Relaxed structures: BaMnAsCl

Biaxial strain was applied to BaMnAsCl in the (001) plane. Positive strain is tensile. Indices refer to the conventional cell of the ordered crystal (Cm). The atoms and the rest of the lattice relaxed, so that the only stress is the imposed one.

BaMnAsCl (Cm), +1.2% biaxial strain in the (001) plane, spin-polarized, relaxed in rev-vdW-DF2 (VASP):
{"group": "Cm", "cell": {"a": 7.54, "b": 4.451, "c": 6.978, "beta": 90.32}, "sites": [["As", "2a", 0.2925, 0, 0.6835], ["Ba", "2a", 0.4597, 0.5, 0.9808], ["Cl", "2a", 0.1237, 0.5, 0.2407], ["Mn", "2a", 0.1241, 0.5, 0.595]]}

BaMnAsCl (Cm), +2.4% biaxial strain in the (001) plane, spin-polarized, relaxed in rev-vdW-DF2 (VASP):
{"group": "Cm", "cell": {"a": 7.629, "b": 4.504, "c": 6.907, "beta": 90.34}, "sites": [["As", "2a", 0.2925, 0, 0.6833], ["Ba", "2a", 0.4599, 0.5, 0.9817], ["Cl", "2a", 0.1239, 0.5, 0.2385], ["Mn", "2a", 0.1237, 0.5, 0.5965]]}

BaMnAsCl (Cm), +3.6% biaxial strain in the (001) plane, spin-polarized, relaxed in rev-vdW-DF2 (VASP):
{"group": "Cm", "cell": {"a": 7.718, "b": 4.557, "c": 6.834, "beta": 90.41}, "sites": [["As", "2a", 0.2076, 0.5, 0.3167], ["Ba", "2a", 0.0397, 0, 0.0173], ["Cl", "2a", 0.3757, 0, 0.7637], ["Mn", "2a", 0.3771, 0, 0.4023]]}

BaMnAsCl (Cm), +3.6% biaxial strain in the (001) plane, other dimensions held, spin-polarized, relaxed in rev-vdW-DF2 (VASP):
{"group": "Cm", "cell": {"a": 7.718, "b": 4.557, "c": 7.048, "beta": 90.34}, "sites": [["As", "2a", 0.2926, 0, 0.6862], ["Ba", "2a", 0.4601, 0.5, 0.9804], ["Cl", "2a", 0.1243, 0.5, 0.2378], ["Mn", "2a", 0.123, 0.5, 0.5956]]}
